Crystal record: WMoRu2 (P4/mmm)

This crystal was modelled from WMoRh2 (P4/mmm) by replacing Rh by Ru.

Method
Our DFT code relaxed the cell in r2SCAN, with our DFT code's soft PAW datasets, plane waves to 500 eV, Gaussian smearing of 0.1 eV. A copy was also relaxed with PBEsol (our DFT code).

Computing times, on virtual CPUs of a shared AMD EPYC server
Method | k-points | One run
r2SCAN (our DFT code) | 15×15×5 | 30 s on 1 CPU
PBEsol (our DFT code) | 15×15×5 | 21 s on 1 CPU
SCAN (VASP) | 15×15×5 | not given
HSE06 (our DFT code) | 12×12×4 | 27 s on 4 CPUs
RPA@r2SCAN (VASP) | n/a | not given
PBEsol+DMFT (w2dynamics) | 20×20×8 | not given
One run is the wall time to compute the 4-atom cell from scratch, at fixed geometry with those k-points, plus any analysis of its bands, orbitals and charges, which differs between methods. The RPA's time for a cell covers about twenty starts of its program, on the primitive cell and several k-meshes, which count as one run. DMFT's k-points and times are for primitive cells, which can have fewer atoms, and one run covers its bands and all the iterations of its loop.

The plasma energy is the unscreened one, from the bands' slopes on the Fermi surface, which was sampled on a fine grid of its own, and not on the k-mesh. It is not the plasmon's energy, which is shifted by transitions between bands. Among metals that have been measured, Drude fits to optical data mostly come within 10% of such values for simple and noble metals. They are up to about 40% lower for transition metals and their compounds, and lower still for strongly correlated ones. The mean over directions is a root mean square. Spin-orbit coupling can matter with W: in tests on metals with 5d elements, it lowered the plasma energy by 5% typically and 17% at most. The resistivity is only the part that phonons cause in a perfect, ordered crystal, by the Boltzmann equation with harmonic phonons and no thermal expansion. In tests, half of 74 compounds measured 1.1 to 2 times r2SCAN's value, or 1.2 to 2.1 times PBEsol's, in part from their defects. A quarter measured more, carbides often several times as much, and a few about a third less than was computed. Spin-orbit coupling is left out, and can matter with W: in tests with Ta, W, Re, Ir and Pt, leaving it out put the resistivity 4 to 36% low. The mean over directions is the inverse of the mean conductivity, and is near a polycrystal's value.

Properties
Method | Formation energy (eV/atom) | Volume per atom (Å³) | Resistivity from phonons at 300 K (mean over directions), in μΩ cm | Drude plasma energy (mean over directions), in eV
r2SCAN | 0.081 | 14.65 | n/a | 8.70
PBEsol | 0.061 | 14.45 | 13.5 | 8.71

It has no band gap in r2SCAN, and the states at the Fermi level are mainly Ru d and Mo d. It has none in HSE06 either. Dynamical mean-field theory (PBEsol+DMFT in w2dynamics; U = 3.2 eV and J = 0.53 eV on Mo d; U = 4.7 eV and J = 0.62 eV on Ru d) describes the paramagnet at 600 K. Such results depend on U and J. The paramagnet is a Fermi liquid. It has a mass enhancement of 1.1 and no large unscreened d moment.

Stability
At 0 K, PBEsol finds no imaginary vibration in a supercell of 200 atoms. In r2SCAN it is unstable against its elements. The RPA's numerical error is about 5 meV per atom in a crystal with a clear gap and 15 in one without, or at times three times that, so it doesn't resolve smaller differences. In RPA@r2SCAN (VASP), at the r2SCAN geometry, this crystal's formation energy from the elements is 0.088 eV/atom.

Structure
Tetragonal, P4/mmm (No. 123), with a = 2.772 Å, c = 7.624 Å
Mo 1b (0, 0, 1/2)
Ru 2h (1/2, 1/2, 1/4)
W 1a (0, 0, 0)